Ge4Te7Se (P3m1)

Ge4Te7Se was modelled from PtTe2 (P-3m1) by replacing Pt by Ge, then replacing 12.5% of the Te by Se in an ordered pattern.

How was it computed?
Structure relaxed by PBEsol in a DFT program. Relaxed separately: the machine-learned potential MACE-MPA-0 and r2SCAN.

Computing times, on virtual CPUs of a shared AMD EPYC server
Method | k-points | One run
PBEsol | 6×5×5 | 79 s on 1 CPU
r2SCAN | 6×5×5 | 71 s on 1 CPU
MACE-MPA-0 | n/a | under 1 s on 1 CPU
One run is the wall time to compute the 12-atom cell from scratch, at fixed geometry with those k-points, plus any analysis of its bands, orbitals and charges, which differs between methods.

A machine-learned potential finds that this structure, once disturbed, distorts and gains at least 41 meV per atom. PBEsol: This metal's shear constants change too much with the k-mesh or smearing to give. The density of states is a broadened average over interpolated bands, and can be 20% or more from the value at the Fermi level itself.

What does the calculation predict?
Formation energy (eV/atom): PBEsol gives −0.013, MACE-MPA-0 gives −0.022, r2SCAN gives 0.067
Volume per atom (Å³): PBEsol gives 26.00, MACE-MPA-0 gives 27.31, r2SCAN gives 27.02
Bulk modulus (GPa): PBEsol gives 56, r2SCAN gives 48
Density of states within 0.4 eV of E_F (states/eV per atom): PBEsol gives 0.57, r2SCAN gives 0.54

It has no band gap in PBEsol, and the states at the Fermi level are mainly Te p.

What is known of its stability?
At 0 K, PBEsol finds no imaginary vibration at the zone centre, though MACE-MPA-0 finds almost no stiffness against one strain.

Where are the atoms?
The crystal is trigonal (P3m1). Its primitive cell in extended XYZ format, in Å:
12
Lattice="0 0 5.4876 8.102 0 0 -4.051 7.0165 0" pbc="T T T"
Se 0 2.339 1.455
Te -2.02 5.85 1.69
Te 4.051 2.333 1.69
Te 2.02 5.85 1.69
Te 1.993 1.188 3.833
Te 0 4.64 3.833
Te 6.109 1.188 3.833
Te 4.051 4.678 3.841
Ge 0 0.09 0.066
Ge -1.947 3.463 0.066
Ge 4.051 0 5.377
Ge 1.947 3.463 0.066